Relaxed structures: Hf3Cu4Si2

In Hf3Cu4Si2, one Cu atom in 12 (12-fold site) was replaced by Co, Ni or Ag. All runs used one cell of 27 atoms, in which the atoms and the lattice relaxed.

Hf3Cu4Si2 (P-62m), relaxed in HISS:
{"group": "P-62m", "cell": {"a": 6.3, "c": 3.955}, "sites": [["Cu", "1b", 0, 0, 0.5], ["Cu", "3f", 0, 0.2482, 0], ["Hf", "3g", 0, 0.586, 0.5], ["Si", "2c", "1/3", "2/3", 0]]}

Hf3Cu4Si2 (P-62m), relaxed in HSE06:
{"group": "P-62m", "cell": {"a": 6.317, "c": 3.964}, "sites": [["Cu", "1a", 0, 0, 0], ["Cu", "3g", 0, 0.7522, 0.5], ["Hf", "3f", 0, 0.4139, 0], ["Si", "2d", "1/3", "2/3", 0.5]]}

Co substituting for Cu (12-fold site) in Hf3Cu4Si2 (P-62m), 1 in 12, relaxed in r2SCAN:
27
Lattice="-6.2683 0 -3.9278 3.1338 5.4384 -3.9272 3.1338 -5.4384 -3.9272" pbc="T T T"
Cu 0.77 -1.347 -9.82
Cu -1.541 0 -9.798
Cu 0.77 1.347 -9.82
Cu 0.013 0 -7.853
Hf 2.603 0 -7.884
Hf -1.288 -2.234 -7.842
Hf -1.288 2.234 -7.842
Si 0.019 -3.64 -5.89
Si -3.147 -1.813 -5.889
Si 3.149 -1.801 -5.896
Cu 0.78 -1.334 -5.885
Cu -1.548 0 -5.907
Cu 0.78 1.334 -5.885
Si -3.147 1.813 -5.889
Si 3.149 1.801 -5.896
Si 0.019 3.64 -5.89
Hf 1.853 -3.224 -3.959
Hf 1.853 3.224 -3.959
Hf -1.288 -2.227 -3.912
Hf -3.675 0 -3.895
Cu -0.017 0 -3.913
Hf 2.564 0 -3.932
Hf -1.288 2.227 -3.912
Cu 0.754 -1.342 -1.968
Co -1.617 0 -1.958
Cu 0.754 1.342 -1.968
Cu 0.005 0 -0.015

Co substituting for Cu (12-fold site) in Hf3Cu4Si2 (P-62m), 1 in 12, relaxed in PBEsol:
27
Lattice="-6.2371 0 -3.9076 3.1183 5.4117 -3.9071 3.1183 -5.4117 -3.9071" pbc="T T T"
Cu 0.766 -1.337 -9.769
Cu -1.53 0 -9.75
Cu 0.766 1.337 -9.769
Hf -1.283 -2.224 -7.801
Cu 0.012 0 -7.813
Hf 2.589 0 -7.84
Hf -1.283 2.224 -7.801
Si 0.02 -3.624 -5.86
Si -3.133 -1.805 -5.859
Si 3.133 -1.793 -5.866
Cu 0.774 -1.326 -5.855
Cu -1.538 0 -5.875
Cu 0.774 1.326 -5.855
Si -3.133 1.805 -5.859
Si 3.133 1.793 -5.866
Si 0.02 3.624 -5.86
Hf 1.843 -3.208 -3.936
Hf -1.282 -2.216 -3.894
Hf -3.657 0 -3.879
Cu -0.016 0 -3.896
Hf 2.553 0 -3.911
Hf -1.282 2.216 -3.894
Hf 1.843 3.208 -3.936
Cu 0.747 -1.332 -1.959
Cu 0.747 1.332 -1.959
Co -1.596 0 -1.949
Cu 0.006 0 -0.012

Co substituting for Cu (12-fold site) in Hf3Cu4Si2 (P-62m), 1 in 12, relaxed in HSE06:
27
Lattice="-6.3201 0 -3.9277 3.1599 5.4855 -3.9275 3.1599 -5.4855 -3.9275" pbc="T T T"
Cu 0.78 -1.369 -9.824
Cu -1.557 0 -9.786
Cu 0.78 1.369 -9.824
Cu 0.029 0 -7.854
Hf 2.649 0 -7.907
Hf -1.298 -2.254 -7.843
Hf -1.298 2.254 -7.843
Si 0.02 -3.659 -5.893
Si -3.174 -1.828 -5.888
Si 3.176 -1.813 -5.897
Cu 0.793 -1.347 -5.879
Cu -1.567 0 -5.919
Cu 0.793 1.347 -5.879
Si -3.174 1.828 -5.888
Si 3.176 1.813 -5.897
Si 0.02 3.659 -5.893
Hf 1.868 -3.248 -3.964
Hf 1.868 3.248 -3.964
Hf -1.301 -2.256 -3.909
Hf -3.69 0 -3.877
Cu -0.031 0 -3.902
Hf 2.586 0 -3.928
Hf -1.301 2.256 -3.909
Cu 0.768 -1.361 -1.969
Co -1.685 0 -1.953
Cu 0.768 1.361 -1.969
Cu 0.003 0 -0.022

Ni substituting for Cu (12-fold site) in Hf3Cu4Si2 (P-62m), 1 in 12, relaxed in r2SCAN:
27
Lattice="-6.2609 0 -3.9393 3.1306 5.434 -3.9394 3.1306 -5.434 -3.9394" pbc="T T T"
Cu 0.773 -1.343 -9.85
Cu -1.538 0 -9.841
Cu 0.773 1.343 -9.85
Hf -1.286 -2.239 -7.869
Cu 0.005 0 -7.878
Hf 2.591 0 -7.888
Hf -1.286 2.239 -7.869
Si 0.019 -3.641 -5.909
Si -3.135 -1.811 -5.908
Si 3.141 -1.804 -5.911
Cu 0.775 -1.34 -5.905
Cu -1.543 0 -5.916
Cu 0.775 1.34 -5.905
Si -3.135 1.811 -5.908
Si 3.141 1.804 -5.911
Si 0.019 3.641 -5.909
Hf 1.847 -3.208 -3.955
Hf 1.847 3.208 -3.955
Hf -1.284 -2.235 -3.933
Hf -3.677 0 -3.93
Cu -0.011 0 -3.929
Hf 2.571 0 -3.94
Hf -1.284 2.235 -3.933
Cu 0.759 -1.341 -1.972
Ni -1.61 0 -1.97
Cu 0.759 1.341 -1.972
Cu -0.003 0 -0.013

Ni substituting for Cu (12-fold site) in Hf3Cu4Si2 (P-62m), 1 in 12, relaxed in PBEsol:
27
Lattice="-6.2312 0 -3.9188 3.1155 5.4083 -3.9186 3.1155 -5.4083 -3.9186" pbc="T T T"
Cu 0.768 -1.334 -9.798
Cu -1.528 0 -9.789
Cu 0.768 1.334 -9.798
Hf -1.281 -2.23 -7.828
Cu 0.005 0 -7.837
Hf 2.58 0 -7.846
Hf -1.281 2.23 -7.828
Si 0.018 -3.623 -5.879
Si -3.122 -1.802 -5.877
Si 3.125 -1.796 -5.88
Cu 0.77 -1.331 -5.874
Cu -1.533 0 -5.885
Cu 0.77 1.331 -5.874
Si -3.122 1.802 -5.877
Si 3.125 1.796 -5.88
Si 0.018 3.623 -5.879
Hf 1.838 -3.191 -3.933
Hf -1.279 -2.226 -3.913
Hf -3.659 0 -3.911
Cu -0.011 0 -3.909
Hf 2.56 0 -3.919
Hf -1.279 2.226 -3.913
Hf 1.838 3.191 -3.933
Cu 0.753 -1.332 -1.961
Ni -1.593 0 -1.96
Cu 0.753 1.332 -1.961
Cu -0.002 0 -0.012

Ni substituting for Cu (12-fold site) in Hf3Cu4Si2 (P-62m), 1 in 12, relaxed in HSE06:
27
Lattice="-6.3047 0 -3.9507 3.1525 5.4735 -3.9509 3.1525 -5.4735 -3.9509" pbc="T T T"
Cu 0.783 -1.357 -9.88
Cu -1.552 0 -9.87
Cu 0.783 1.357 -9.88
Hf -1.296 -2.262 -7.891
Cu 0.008 0 -7.902
Hf 2.618 0 -7.912
Hf -1.296 2.262 -7.891
Si 0.021 -3.67 -5.927
Si -3.155 -1.824 -5.925
Si 3.165 -1.816 -5.927
Cu 0.784 -1.354 -5.92
Cu -1.557 0 -5.934
Cu 0.784 1.354 -5.92
Si -3.155 1.824 -5.925
Si 3.165 1.816 -5.927
Si 0.021 3.67 -5.927
Hf 1.857 -3.226 -3.969
Hf 1.857 3.226 -3.969
Hf -1.295 -2.257 -3.943
Hf -3.695 0 -3.943
Cu -0.015 0 -3.935
Hf 2.594 0 -3.95
Hf -1.295 2.257 -3.943
Cu 0.767 -1.357 -1.977
Ni -1.654 0 -1.975
Cu 0.767 1.357 -1.977
Cu -0.005 0 -0.019

Ag substituting for Cu (12-fold site) in Hf3Cu4Si2 (P-62m), 1 in 12, relaxed in r2SCAN:
27
Lattice="-6.3193 0 -3.9662 3.1593 5.446 -3.9656 3.1593 -5.446 -3.9656" pbc="T T T"
Cu 0.034 0 -11.848
Cu 0.771 -1.35 -9.9
Cu 0.771 1.35 -9.9
Hf -1.315 -2.246 -7.946
Cu -0.025 0 -7.936
Hf 2.567 0 -7.921
Hf -1.315 2.246 -7.946
Si 3.153 -1.822 -5.955
Cu 0.789 -1.338 -5.967
Cu 4.742 0 -5.959
Cu 0.789 1.338 -5.967
Si 3.153 1.822 -5.955
Si -0.05 -3.575 -5.947
Si -3.149 -1.816 -5.947
Cu -1.56 0 -5.941
Si -3.149 1.816 -5.947
Si -0.05 3.575 -5.947
Hf 1.85 -3.178 -3.951
Hf -1.312 -2.248 -3.968
Hf -3.728 0 -3.977
Cu 0.061 0 -4.007
Hf 2.634 0 -3.967
Hf -1.312 2.248 -3.968
Hf 1.85 3.178 -3.951
Cu 0.821 -1.354 -1.978
Ag -1.533 0 -1.977
Cu 0.821 1.354 -1.978

Ag substituting for Cu (12-fold site) in Hf3Cu4Si2 (P-62m), 1 in 12, relaxed in PBEsol:
27
Lattice="-6.2859 0 -3.9476 3.1426 5.4158 -3.947 3.1426 -5.4158 -3.947" pbc="T T T"
Cu 0.033 0 -11.795
Cu 0.764 -1.339 -9.854
Cu 0.764 1.339 -9.854
Hf -1.309 -2.236 -7.909
Cu -0.025 0 -7.898
Hf 2.555 0 -7.884
Hf -1.309 2.236 -7.909
Si -0.05 -3.556 -5.918
Si -3.131 -1.805 -5.919
Si 3.137 -1.811 -5.927
Cu 0.783 -1.327 -5.938
Cu -1.546 0 -5.913
Cu 4.722 0 -5.931
Cu 0.783 1.327 -5.938
Si -3.131 1.805 -5.919
Si 3.137 1.811 -5.927
Si -0.05 3.556 -5.918
Hf -3.705 0 -3.957
Cu 0.061 0 -3.985
Hf 1.84 -3.159 -3.934
Hf -1.305 -2.236 -3.947
Hf 2.623 0 -3.949
Hf -1.305 2.236 -3.947
Hf 1.84 3.159 -3.934
Cu 0.814 -1.342 -1.969
Ag -1.528 0 -1.967
Cu 0.814 1.342 -1.969

Ag substituting for Cu (12-fold site) in Hf3Cu4Si2 (P-62m), 1 in 12, relaxed in HISS:
27
Lattice="-6.3479 0 -3.9656 3.1736 5.4757 -3.9651 3.1736 -5.4757 -3.9651" pbc="T T T"
Cu 0.034 0 -11.849
Cu 0.779 -1.366 -9.9
Cu 0.779 1.366 -9.9
Hf -1.324 -2.265 -7.941
Cu -0.024 0 -7.935
Hf 2.59 0 -7.919
Hf -1.324 2.265 -7.941
Si 3.168 -1.83 -5.954
Cu 0.796 -1.355 -5.965
Cu 4.756 0 -5.958
Cu 0.796 1.355 -5.965
Si 3.168 1.83 -5.954
Si -0.047 -3.599 -5.946
Si -3.166 -1.825 -5.946
Cu -1.577 0 -5.941
Si -3.166 1.825 -5.946
Si -0.047 3.599 -5.946
Hf 1.855 -3.19 -3.953
Hf -1.321 -2.268 -3.967
Hf -3.735 0 -3.976
Cu 0.059 0 -4.006
Hf 2.653 0 -3.966
Hf -1.321 2.268 -3.967
Hf 1.855 3.19 -3.953
Cu 0.822 -1.369 -1.978
Ag -1.544 0 -1.978
Cu 0.822 1.369 -1.978

Ag substituting for Cu (12-fold site) in Hf3Cu4Si2 (P-62m), 1 in 12, relaxed in HSE06:
27
Lattice="-6.3654 0 -3.9735 3.1824 5.4901 -3.9731 3.1824 -5.4901 -3.9731" pbc="T T T"
Cu 0.034 0 -11.873
Cu 0.78 -1.367 -9.92
Cu 0.78 1.367 -9.92
Hf -1.327 -2.27 -7.958
Cu -0.024 0 -7.95
Hf -1.327 2.27 -7.958
Hf 2.596 0 -7.935
Si -0.047 -3.609 -5.958
Si -3.175 -1.83 -5.958
Si 3.177 -1.835 -5.966
Cu 0.797 -1.356 -5.977
Cu -1.578 0 -5.953
Cu 4.772 0 -5.97
Cu 0.797 1.356 -5.977
Si -3.175 1.83 -5.958
Si 3.177 1.835 -5.966
Si -0.047 3.609 -5.958
Hf 1.861 -3.199 -3.961
Hf -1.324 -2.273 -3.975
Hf -3.747 0 -3.984
Cu 0.06 0 -4.013
Hf 2.659 0 -3.975
Hf -1.324 2.273 -3.975
Hf 1.861 3.199 -3.961
Cu 0.824 -1.37 -1.982
Ag -1.549 0 -1.982
Cu 0.824 1.37 -1.982
